Crystal record: InAl2B2SbAs4 (Cm)

This crystal was built from InAl2B2Sb5 (Imm2; itself made from GaAl4Sb5 by substitution) by replacing 80% of the Sb by As in an ordered pattern.

Method
VASP relaxed the cell in HSE06, with PBE PAW potentials (B, Al, As, In_d, Sb_GW), a 520 eV cutoff, Gaussian smearing of 0.1 eV, 25% exact exchange screened at 0.2 1/Å, and energies, forces and stresses corrected to twice the k-points along each axis by r2SCAN's change. A copy was also relaxed with r2SCAN (VASP).

Computing times, on virtual CPUs of a shared Intel Xeon server
Method | k-points | One run
HSE06 (VASP) | 3×3×3 | 7.7 min on 12 CPUs
r2SCAN (VASP) | 7×7×7 | 3.9 min on 4 CPUs
One run is the wall time to compute the 10-atom cell from scratch, at fixed geometry with those k-points, plus any analysis of its bands, orbitals and charges, which differs between methods. Semilocal runs correct the energies, forces and stresses of HSE06 (VASP) for a coarse k-mesh, and a single run's time leaves them out.

Spin-orbit coupling is left out of the properties listed below, though the crystal holds Sb. The HSE06 k-mesh is coarse, which can put its gap about 0.1 eV off.

Structure
The crystal is monoclinic (Cm). Its primitive cell in extended XYZ format, in Å:
10
Lattice="-3.8395 0 0 0 -0.0017 -5.4645 1.9197 -9.8559 -2.7356" pbc="T T T"
B -1.92 -5.702 -2.953
B 0 -4.03 -5.501
Al 0 -7.753 -5.428
Al -1.92 -2.257 -2.69
In -1.92 -9.833 -8.167
As -1.92 -0.069 -3.728
As -1.92 -7.526 -3.986
As -1.92 -4.117 -4.335
As 0 -2.306 -1.208
Sb 0 -5.694 -1.638

Properties
Band gap (eV): HSE06 gives 1.15, r2SCAN gives 0.77
Formation energy (eV/atom): HSE06 gives −0.148, r2SCAN gives −0.146
Volume per atom (Å³): HSE06 gives 20.68, r2SCAN gives 20.87

In HSE06 the valence edge is mainly As p. SG4 typically makes a semiconductor's gap 1.2 eV too narrow. SG4 in the program VASP disagrees on the band gap, giving 0.35 eV. PBEsol in the program VASP disagrees on the band gap, giving 0.35 eV.

Stability
At 0 K, the machine-learned potential PET-MAD-S 1.6 finds no imaginary vibration in a supercell of 80 atoms. Its HSE06 energy of mixing from InAl2B2Sb5 and InAl2B2As5 in the Imm2 structure is −22 meV/atom.